Cubic NaTl2FeF6 from first principles

The starting structure is that of K2NaGaF6 (Fm-3m), with Ga replaced by Fe, and K replaced by Tl.

VASP relaxed the atoms and the lattice in PBE+U, with PBE PAW potentials (F, Na_pv, Fe_pv, Tl_d), a 520 eV cutoff, Gaussian smearing of 0.05 eV, U = 5.3 eV on Fe d and 5×5×5 k-points along the computed cell's own vectors. r2SCAN was run once at that geometry, with no U, from the same starting spins. The spins are collinear and spin–orbit coupling is left out, so no moment has an orbital part. An atom's moment is the part within a sphere round it, so the atoms' moments needn't add up to the cell's. In a test, such moments on V to Ni lay typically 0.2 to 0.4 μB from measured ordered moments. In a test, a search of spin orders like the one below ended with antiparallel spins for three in four known antiferromagnets, and with parallel ones for seven in eight ferromagnets.

Computing times, on virtual CPUs of a shared server
Method | k-points | Work | Runs | Total CPU time
PBE+U (VASP) | 5×5×5 | 1 cell of 10 atoms, relaxed | 6 | 2.1 h
r2SCAN (VASP) | 5×5×5 | 1 cell of 10 atoms, fixed geometry | 1 | 12 min
A total includes any relaxation, mostly from another method's geometry, and further runs for band edges, spin states, other properties or references, whose cells and meshes can differ.

The PBE+U formation energy is against the pure elements, each relaxed by the same method but with no U on Fe. It includes the fitted corrections of Wang et al. (2021) that the Materials Project uses: −0.462 eV for each F and −2.256 eV for each Fe. In a test on known compounds, such values lay typically 0.05 eV per atom from measured enthalpies, and over 0.18 in one case of ten. It doesn't show whether the crystal is stable against other compounds.

The crystal is cubic, Fm-3m (No. 225), with a = 8.627 Å. These and the sites are of the conventional cell, and the computed one has 10 atoms.

Element | Site | Position | Spin moment in PBE+U (μB) | Spin moment in r2SCAN (μB)
F | 24e | 0, 0, 0.2284 | 0.08 | 0.10
Na | 4b | 0, 0, 1/2 | 0.00 | 0.00
Fe | 4a | 0, 0, 0 | 4.42 | 4.28
Tl | 8c | 1/4, 1/4, 1/4 | 0.00 | 0.00

Net spin moment of the 10-atom cell: PBE+U gives 5.00 μB, r2SCAN gives 5.00 μB
Formation energy: PBE+U gives −2.543 eV/atom
Volume: PBE+U gives 16.05 Å³ per atom

In PBE+U the state given has parallel spins, and a gap at the computed k-points. Its spins started with sizes of 5 μB on Fe. The crystal was first relaxed from a start with parallel spins, and two other patterns of signs were then tried at that geometry. The first state is the one given. The nearest other had antiparallel spins that cancel, and lay within 1 meV per atom of Fe of it, above or below. So small a difference leaves the true order open. The relaxation kept the symmetry of the atoms and their starting spins. Any distortions of under 0.02 Å were then averaged out.